Relaxed structures: TiV2NbO8

In TiV2NbO8, a fraction x of the V atoms was replaced by Ta. Every composition used one cell of 12 atoms with 2 of these sites, and the atoms and the lattice relaxed.

TiV2NbO8 (Pm), spin-polarized, relaxed in optB88-vdW (SIESTA):
{"group": "Pm", "cell": {"a": 6.194, "b": 3.925, "c": 8.481, "beta": 90.02}, "sites": [["Nb", "1b", 0.001, 0.5, 0.8625], ["O", "1a", 0.0003, 0, 0.9178], ["O", "1a", 0.2458, 0, 0.2523], ["O", "1a", 0.5005, 0, 0.5907], ["O", "1a", 0.7507, 0, 0.2507], ["O", "1b", 0.2508, 0.5, 0.7416], ["O", "1b", 0.4992, 0.5, 0.4079], ["O", "1b", 0.7537, 0.5, 0.7388], ["O", "1b", 0.9992, 0.5, 0.0969], ["Ti", "1a", 0.499, 0, 0.365], ["V", "1a", 0.9988, 0, 0.1484], ["V", "1b", 0.501, 0.5, 0.6274]]}

TiTaVNbO8 (Pmm2), spin-polarized, relaxed in optB88-vdW (SIESTA):
{"group": "Pmm2", "cell": {"a": 3.93, "b": 6.154, "c": 9.056}, "sites": [["Nb", "1c", 0.5, 0, 0.8497], ["O", "1a", 0, 0, 0.9201], ["O", "1b", 0, 0.5, 0.5859], ["O", "1c", 0.5, 0, 0.0885], ["O", "1d", 0.5, 0.5, 0.4067], ["O", "2g", 0, 0.2425, 0.2635], ["O", "2h", 0.5, 0.2488, 0.7369], ["Ta", "1a", 0, 0, 0.1459], ["Ti", "1b", 0, 0.5, 0.3813], ["V", "1d", 0.5, 0.5, 0.6209]]}

TiTa2NbO8 (Pmm2), relaxed in optB88-vdW (SIESTA) (doubtful: it relaxed to a cell whose proportions differ from the given one's by over 8%):
{"group": "Pmm2", "cell": {"a": 4.112, "b": 6.894, "c": 7.167}, "sites": [["Nb", "1c", 0.5, 0, 0.8621], ["O", "1a", 0, 0, 0.8625], ["O", "1b", 0, 0.5, 0.6288], ["O", "1c", 0.5, 0, 0.1449], ["O", "1d", 0.5, 0.5, 0.3584], ["O", "2g", 0, 0.2459, 0.2578], ["O", "2h", 0.5, 0.2528, 0.7494], ["Ta", "1a", 0, 0, 0.1438], ["Ta", "1d", 0.5, 0.5, 0.6306], ["Ti", "1b", 0, 0.5, 0.3543]]}
